Relaxed structures: ZrNbTa2Ge2

In ZrNbTa2Ge2, a fraction x of the Ge atoms was replaced by Si. Every composition used one cell of 12 atoms with 4 of these sites, and the atoms and the lattice relaxed.

ZrNbTa2Ge2 (P4mm), relaxed in GAM (VASP):
{"group": "P4mm", "cell": {"a": 3.806, "c": 7.38}, "sites": [["Ge", "1a", 0, 0, 0.3685], ["Ge", "1b", 0.5, 0.5, 0.8998], ["Nb", "1b", 0.5, 0.5, 0.2764], ["Ta", "2c", 0, 0.5, 0.6326], ["Zr", "1a", 0, 0, 0.996]]}

Zr2Nb2Ta4SiGe3 (I4mm), relaxed in PBEsol (GPAW):
{"group": "I4mm", "cell": {"a": 5.336, "c": 14.687}, "sites": [["Ge", "2a", 0, 0, 0.6817], ["Ge", "4b", 0, 0.5, 0.4522], ["Nb", "4b", 0, 0.5, 0.1383], ["Si", "2a", 0, 0, 0.1836], ["Ta", "8c", 0.2494, 0.2494, 0.3153], ["Zr", "2a", 0, 0, 0.0003], ["Zr", "2a", 0, 0, 0.4984]]}

Zr2Nb2Ta4SiGe3 (I4mm), relaxed in GAM (VASP):
{"group": "I4mm", "cell": {"a": 5.354, "c": 14.687}, "sites": [["Ge", "2a", 0, 0, 0.6835], ["Ge", "4b", 0, 0.5, 0.4498], ["Nb", "4b", 0, 0.5, 0.1388], ["Si", "2a", 0, 0, 0.1863], ["Ta", "8c", 0.2493, 0.2493, 0.3151], ["Zr", "2a", 0, 0, 0.001], ["Zr", "2a", 0, 0, 0.4978]]}

ZrNbTa2SiGe (Imm2), relaxed in PBEsol (GPAW):
{"group": "Imm2", "cell": {"a": 5.326, "b": 5.327, "c": 14.635}, "sites": [["Ge", "2a", 0, 0, 0.3182], ["Ge", "2b", 0, 0.5, 0.5475], ["Nb", "2b", 0, 0.5, 0.3615], ["Nb", "2b", 0, 0.5, 0.8636], ["Si", "2a", 0, 0, 0.8163], ["Si", "2b", 0, 0.5, 0.0494], ["Ta", "8e", 0.2499, 0.2514, 0.1838], ["Zr", "2a", 0, 0, 0.0003], ["Zr", "2a", 0, 0, 0.502]]}

ZrNbTa2SiGe (Imm2), relaxed in GAM (VASP):
{"group": "Imm2", "cell": {"a": 5.328, "b": 5.33, "c": 14.597}, "sites": [["Ge", "2a", 0, 0, 0.3164], ["Ge", "2b", 0, 0.5, 0.5495], ["Nb", "2b", 0, 0.5, 0.3609], ["Nb", "2b", 0, 0.5, 0.8639], ["Si", "2a", 0, 0, 0.8137], ["Si", "2b", 0, 0.5, 0.0521], ["Ta", "8e", 0.2499, 0.2515, 0.1837], ["Zr", "2a", 0, 0, 0.5029], ["Zr", "2a", 0, 0, 0.9999]]}

Zr2Nb2Ta4Si3Ge (I4mm), relaxed in PBEsol (GPAW):
{"group": "I4mm", "cell": {"a": 5.313, "c": 14.597}, "sites": [["Ge", "2a", 0, 0, 0.9524], ["Nb", "2a", 0, 0, 0.1389], ["Nb", "2a", 0, 0, 0.637], ["Si", "2a", 0, 0, 0.4505], ["Si", "4b", 0, 0.5, 0.1834], ["Ta", "8c", 0.2493, 0.2493, 0.3153], ["Zr", "4b", 0, 0.5, 0.4995]]}

Zr2Nb2Ta4Si3Ge (I4mm), relaxed in GAM (VASP):
{"group": "I4mm", "cell": {"a": 5.303, "c": 14.524}, "sites": [["Ge", "2a", 0, 0, 0.9503], ["Nb", "2a", 0, 0, 0.1395], ["Nb", "2a", 0, 0, 0.6368], ["Si", "2a", 0, 0, 0.4478], ["Si", "4b", 0, 0.5, 0.1857], ["Ta", "8c", 0.2493, 0.2493, 0.3152], ["Zr", "4b", 0, 0.5, 0.4998]]}

ZrNbTa2Si2 (P4mm), relaxed in r2SCAN (VASP):
{"group": "P4mm", "cell": {"a": 3.774, "c": 7.319}, "sites": [["Nb", "1a", 0, 0, 0.2743], ["Si", "1a", 0, 0, 0.9002], ["Si", "1b", 0.5, 0.5, 0.3679], ["Ta", "2c", 0, 0.5, 0.6324], ["Zr", "1b", 0.5, 0.5, 0.9988]]}

ZrNbTa2Si2 (P4mm), relaxed in PBEsol (GPAW):
{"group": "P4mm", "cell": {"a": 3.751, "c": 7.272}, "sites": [["Nb", "1a", 0, 0, 0.2743], ["Si", "1a", 0, 0, 0.9018], ["Si", "1b", 0.5, 0.5, 0.367], ["Ta", "2c", 0, 0.5, 0.6325], ["Zr", "1b", 0.5, 0.5, 0.998]]}

ZrNbTa2Si2 (P4mm), relaxed in GAM (VASP):
{"group": "P4mm", "cell": {"a": 3.733, "c": 7.22}, "sites": [["Nb", "1a", 0, 0, 0.274], ["Si", "1a", 0, 0, 0.897], ["Si", "1b", 0.5, 0.5, 0.3715], ["Ta", "2c", 0, 0.5, 0.6327], ["Zr", "1b", 0.5, 0.5, 0.9982]]}
